Relaxed structures: Cu2SnBi

Films of Cu2SnBi with (11-20) faces were cut to different thicknesses. Each has the bulk's composition, and bare surfaces. The in-plane lattice was held at the bulk's, and all atoms relaxed.

Cu2SnBi (P-6m2), relaxed in optB88-vdW (SIESTA):
{"group": "P-6m2", "cell": {"a": 4.371, "c": 5.139}, "sites": [["Bi", "1b", 0, 0, 0.5], ["Cu", "2h", "1/3", "2/3", 0.2432], ["Sn", "1e", "2/3", "1/3", 0]]}

The (11-20) surface of Cu2SnBi (P-6m2), 4.2 Å film, relaxed in PBEsol (VASP):
8
Lattice="5.0606 0 0 0 7.3352 0 0 0 15.1174" pbc="T T F"
Bi 2.53 3.488 6.291
Sn 0 6.349 6.656
Cu 1.3 1.194 6.827
Cu 3.76 1.194 6.827
Cu 1.3 4.862 8.29
Cu 3.76 4.862 8.29
Sn 0 2.682 8.461
Bi 2.53 7.155 8.826

The (11-20) surface of Cu2SnBi (P-6m2), 4.2 Å film, relaxed in optB88-vdW (SIESTA):
8
Lattice="5.1388 0 0 0 7.5699 0 0 0 15.1174" pbc="T T F"
Bi 2.569 3.581 6.206
Sn 0 6.56 6.575
Cu 1.326 1.238 6.843
Cu 3.813 1.238 6.843
Cu 1.326 5.023 8.275
Cu 3.813 5.023 8.275
Sn 0 2.775 8.543
Bi 2.569 7.366 8.911

The (11-20) surface of Cu2SnBi (P-6m2), 6.4 Å film, relaxed in PBEsol (VASP):
12
Lattice="5.0606 0 0 0 7.3352 0 0 0 17.2347" pbc="T T F"
Bi 2.53 3.713 6.351
Sn 0 6.111 6.649
Cu 1.245 1.266 6.662
Cu 3.815 1.266 6.662
Sn 0 2.535 8.617
Cu 1.283 4.781 8.617
Cu 3.777 4.781 8.617
Bi 2.53 7.205 8.617
Cu 1.245 1.266 10.573
Cu 3.815 1.266 10.573
Sn 0 6.111 10.585
Bi 2.53 3.713 10.884

The (11-20) surface of Cu2SnBi (P-6m2), 6.4 Å film, relaxed in optB88-vdW (SIESTA):
12
Lattice="5.1388 0 0 0 7.5699 0 0 0 17.2347" pbc="T T F"
Bi 2.569 3.864 6.257
Sn 0 6.26 6.54
Cu 1.262 1.31 6.56
Cu 3.876 1.31 6.56
Sn 0 2.617 8.617
Cu 1.306 4.937 8.617
Cu 3.833 4.937 8.617
Bi 2.569 7.438 8.617
Cu 1.262 1.31 10.675
Cu 3.876 1.31 10.675
Sn 0 6.26 10.695
Bi 2.569 3.864 10.978

The (11-20) surface of Cu2SnBi (P-6m2), 8.5 Å film, relaxed in PBEsol (VASP):
16
Lattice="5.0606 0 0 0 7.3352 0 0 0 19.3521" pbc="T T F"
Bi 2.53 3.694 6.447
Cu 1.251 1.272 6.647
Cu 3.81 1.272 6.647
Sn 0 6.196 6.611
Sn 0 2.474 8.626
Cu 1.244 4.828 8.633
Cu 3.817 4.828 8.633
Bi 2.53 7.221 8.577
Cu 1.244 1.16 10.719
Cu 3.817 1.16 10.719
Sn 0 6.142 10.726
Bi 2.53 3.554 10.775
Sn 0 2.529 12.741
Cu 1.251 4.94 12.705
Cu 3.81 4.94 12.705
Bi 2.53 0.026 12.905

The (11-20) surface of Cu2SnBi (P-6m2), 8.5 Å film, relaxed in optB88-vdW (SIESTA):
16
Lattice="5.1388 0 0 0 7.5699 0 0 0 19.3521" pbc="T T F"
Bi 2.569 3.848 6.287
Cu 1.266 1.345 6.546
Cu 3.873 1.345 6.546
Sn 0 6.364 6.472
Bi 2.569 7.441 8.547
Sn 0 2.54 8.647
Cu 1.264 4.959 8.57
Cu 3.875 4.959 8.57
Sn 0 6.325 10.706
Cu 1.264 1.174 10.782
Cu 3.875 1.174 10.782
Bi 2.569 3.656 10.805
Cu 1.266 5.13 12.806
Cu 3.873 5.13 12.806
Sn 0 2.579 12.88
Bi 2.569 0.063 13.065
